Relaxed structures: CrTiZrN3

In CrTiZrN3, one N atom in 15 (next to 4 Cr, 1 Ti and 1 Zr) was replaced by B or O. All runs used one cell of 30 atoms, in which the atoms and the lattice relaxed.

CrTiZrN3 (I4mm), spin-polarized, relaxed in PBEsol:
{"group": "I4mm", "cell": {"a": 3.07, "c": 12.827}, "sites": [["Cr", "2a", 0, 0, 0.9947], ["N", "2a", 0, 0, 0.1662], ["N", "2a", 0, 0, 0.4954], ["N", "2a", 0, 0, 0.8382], ["Ti", "2a", 0, 0, 0.3438], ["Zr", "2a", 0, 0, 0.6617]]}

CrTiZrN3 (I4mm), spin-polarized, relaxed in HSE06:
{"group": "I4mm", "cell": {"a": 3.108, "c": 12.861}, "sites": [["Cr", "2a", 0, 0, 0.9951], ["N", "2a", 0, 0, 0.1661], ["N", "2a", 0, 0, 0.4954], ["N", "2a", 0, 0, 0.8374], ["Ti", "2a", 0, 0, 0.3432], ["Zr", "2a", 0, 0, 0.6628]]}

B substituting for N (next to 4 Cr, 1 Ti and 1 Zr) in CrTiZrN3 (I4mm), 1 in 15, spin-polarized, relaxed in PBEsol:
{"group": "I4", "cell": {"a": 6.871, "c": 12.884}, "sites": [["B", "2a", 0, 0, 0.1032], ["Cr", "2a", 0, 0, 0.6043], ["Cr", "8c", 0.0955, 0.2904, 0.1061], ["N", "2a", 0, 0, 0.4338], ["N", "2a", 0, 0, 0.7584], ["N", "8c", 0.1004, 0.3011, 0.9332], ["N", "8c", 0.1006, 0.3012, 0.2623], ["N", "8c", 0.103, 0.297, 0.6049], ["Ti", "2a", 0, 0, 0.2656], ["Ti", "8c", 0.1092, 0.3052, 0.7552], ["Zr", "2a", 0, 0, 0.9275], ["Zr", "8c", 0.1019, 0.3014, 0.44]]}

O substituting for N (next to 4 Cr, 1 Ti and 1 Zr) in CrTiZrN3 (I4mm), 1 in 15, spin-polarized, relaxed in PBEsol:
30
Lattice="-6.1619 3.081 0 -3.0809 -6.162 0 -1.5405 4.6215 6.3889" pbc="T T T"
N -4.642 -4.638 0.069
Cr -6.177 -3.074 0.082
Cr -3.169 -3.141 0.079
Cr -9.185 -3.007 0.079
N -7.712 -1.511 0.069
N -4.614 -1.539 0.069
O -1.556 -1.537 0.054
Cr -6.11 -0.066 0.079
Cr -3.163 0.08 0.079
N -4.659 1.552 0.069
Ti -7.728 -1.502 2.023
Ti -4.604 -1.525 2.023
Ti -4.669 1.537 2.023
Ti -1.545 1.514 2.023
N -6.177 -3.075 2.085
N -3.104 -3.077 2.071
N -6.175 -0.001 2.072
N -3.098 0.014 2.071
Ti -7.717 1.547 2.055
N -6.169 3.089 2.071
N -7.717 1.547 4.249
N -4.636 -1.536 4.297
Zr -9.264 0.006 4.319
Zr -6.177 0.001 4.318
Zr -3.096 0.012 4.318
N -4.637 1.549 4.297
Zr -6.171 3.088 4.319
Zr -3.096 3.087 4.269
N -7.719 4.627 4.297
N -4.635 4.628 4.297
